Computed properties of Hf2TaC3 (P-3m1)

Hf2TaC3 was modelled from Hf2ZrC3 (P-3m1; itself made from HfC by substitution) by replacing Zr by Ta.

Structure relaxed by PBEsol in the program VASP. Relaxed separately: the machine-learned potential SevenNet-l3i5.

Computing times, on virtual CPUs of a shared server
Method | k-points | One run
PBEsol (VASP) | 13×13×5 | 99 s on 1 CPU
revTPSS (VASP) | 13×13×5 | 5.9 min on 2 CPUs
SevenNet-l3i5 | n/a | under 1 s on 1 CPU
One run is the wall time to compute the 6-atom cell from scratch, at fixed geometry with those k-points, plus any analysis of its bands, orbitals and charges, which differs between methods.

The density of states is a broadened average over interpolated bands, and can be 20% or more from the value at the Fermi level itself. The formation energy's elemental references include diamond-cubic C.

Property | PBEsol | SevenNet-l3i5
Formation energy (eV/atom) | −0.948 | −0.920
Volume per atom (Å³) | 11.74 | 12.09
Bulk modulus (GPa) | n/a | 266
Density of states at E_F (states/eV per atom) | 0.23 | n/a

It has no band gap in PBEsol, and the states at the Fermi level are mainly Ta d, Hf d and C p.

At 0 K, SevenNet-l3i5 finds no imaginary vibration in a supercell of 24 atoms.

{"space_group": "P-3m1 (No. 164)", "abc_angstrom": [3.213, 3.213, 7.882], "angles": [90, 90, 120], "sites": [["C", "2d", 0.3333, 0.6667, 0.159], ["C", "1b", 0, 0, 0.5], ["Ta", "1a", 0, 0, 0], ["Hf", "2d", 0.6667, 0.3333, 0.3313]]}